Crystal record: Ni9Cu3O16 (P-4m2)

The starting structure is that of Co9Cu3O16 (C222), with Co replaced by Ni.

Method
VASP relaxed the atoms and the lattice in PBE+U, with PBE PAW potentials (O, Ni_pv, Cu), a 520 eV cutoff, Gaussian smearing of 0.05 eV, U = 6.2 eV on Ni d and 4×4×3 k-points along the computed cell's own vectors. r2SCAN was run once at that geometry, with no U, from the same starting spins. The spins are collinear and spin–orbit coupling is left out, so no moment has an orbital part. An atom's moment is the part within a sphere round it, so the atoms' moments needn't add up to the cell's. In a test, such moments on V to Ni lay typically 0.2 to 0.4 μB from measured ordered moments. In a test, a search of spin orders like the one below ended with antiparallel spins for three in four known antiferromagnets, and with parallel ones for seven in eight ferromagnets.

Computing times, on virtual CPUs of a shared Intel Xeon server
Method | k-points | Work | Runs | Total CPU time
PBE+U (VASP) | 4×4×3 | 1 cell of 28 atoms, relaxed | 20 | 41 h
r2SCAN (VASP) | 4×4×3 | 1 cell of 28 atoms, fixed geometry | 1 | 82 min
A total includes any relaxation, mostly from another method's geometry, and further runs for band edges, spin states, other properties or references, whose cells and meshes can differ.

In a metal, r2SCAN tends to overstate moments. The PBE+U formation energy is against the pure elements, each relaxed by the same method but with no U on Ni. It includes the fitted corrections of Wang et al. (2021) that the Materials Project uses: −0.687 eV for each O and −2.541 eV for each Ni. In a test on known compounds, such values lay typically 0.05 eV per atom from measured enthalpies, and over 0.18 in one case of ten. It doesn't show whether the crystal is stable against other compounds.

Results
Net spin moment of the 28-atom cell: PBE+U gives 3.00 μB, r2SCAN gives 3.00 μB
Formation energy: PBE+U gives −1.000 eV/atom
Volume: PBE+U gives 10.12 Å³ per atom

In PBE+U the state given has antiparallel spins that don't cancel, and no gap or one of under 0.1 eV. Its spins started with sizes of 1 μB on Ni and 1 μB on Cu. The crystal was first relaxed from a start with parallel spins, and two other patterns of signs were then tried at that geometry. The lower lay 33 meV per atom of Cu or Ni below the first state, so it was relaxed in its turn and is the one given. The first had antiparallel spins that don't cancel, with a net moment of 9.00 μB for this cell. An order that wasn't tried may lie lower. The relaxation kept the symmetry of the atoms and their starting spins. Any distortions of under 0.02 Å were then averaged out. The crystal started in the space group C222 and ended in P-4m2. That change may belong to this one state at 0 K, and need not be seen in a sample.

Structure
The crystal is tetragonal (P-4m2). Its 28-atom cell in JSON:
{"lattice_angstrom": [[4.1392, -4.1392, 0.0], [4.1392, 4.1392, 0.0], [0.0, 0.0, 8.2737]], "species": ["O", "O", "O", "O", "O", "O", "O", "O", "O", "O", "O", "O", "O", "O", "O", "O", "Ni", "Ni", "Ni", "Ni", "Ni", "Ni", "Ni", "Ni", "Ni", "Cu", "Cu", "Cu"], "fractional": [[0.2687, 0.0, 0.8642], [0.7313, 0.0, 0.8642], [0.7312, 0.5, 0.8833], [0.2688, 0.5, 0.8833], [0.5, 0.2688, 0.1167], [0.5, 0.7312, 0.1167], [0.0, 0.2687, 0.1358], [0.0, 0.7313, 0.1358], [0.7632, 0.5, 0.3701], [0.2368, 0.5, 0.3701], [0.7674, 0.0, 0.3845], [0.2326, 0.0, 0.3845], [0.0, 0.2326, 0.6155], [0.0, 0.7674, 0.6155], [0.5, 0.7632, 0.6299], [0.5, 0.2368, 0.6299], [0.5, 0.7494, 0.874], [0.5, 0.2506, 0.874], [0.7494, 0.5, 0.126], [0.2506, 0.5, 0.126], [0.0, 0.251, 0.376], [0.0, 0.749, 0.376], [0.5, 0.5, 0.5], [0.749, 0.0, 0.624], [0.251, 0.0, 0.624], [0.0, 0.5, 0.751], [0.0, 0.0, 0.0], [0.5, 0.0, 0.249]]}

Spin moments in μB, in the same order of atoms:
PBE+U: −0.26 −0.26 −0.27 −0.27 −0.27 −0.27 −0.26 −0.26 −0.22 −0.22 −0.28 −0.28 −0.28 −0.28 −0.22 −0.22 1.49 1.49 1.49 1.49 1.49 1.49 −2.02 1.49 1.49 −0.73 −0.73 −0.73
r2SCAN: −0.11 −0.11 −0.10 −0.10 −0.10 −0.10 −0.11 −0.11 −0.12 −0.12 −0.10 −0.10 −0.10 −0.10 −0.12 −0.12 1.05 1.05 1.05 1.05 1.04 1.04 −1.75 1.04 1.04 −0.59 −0.57 −0.59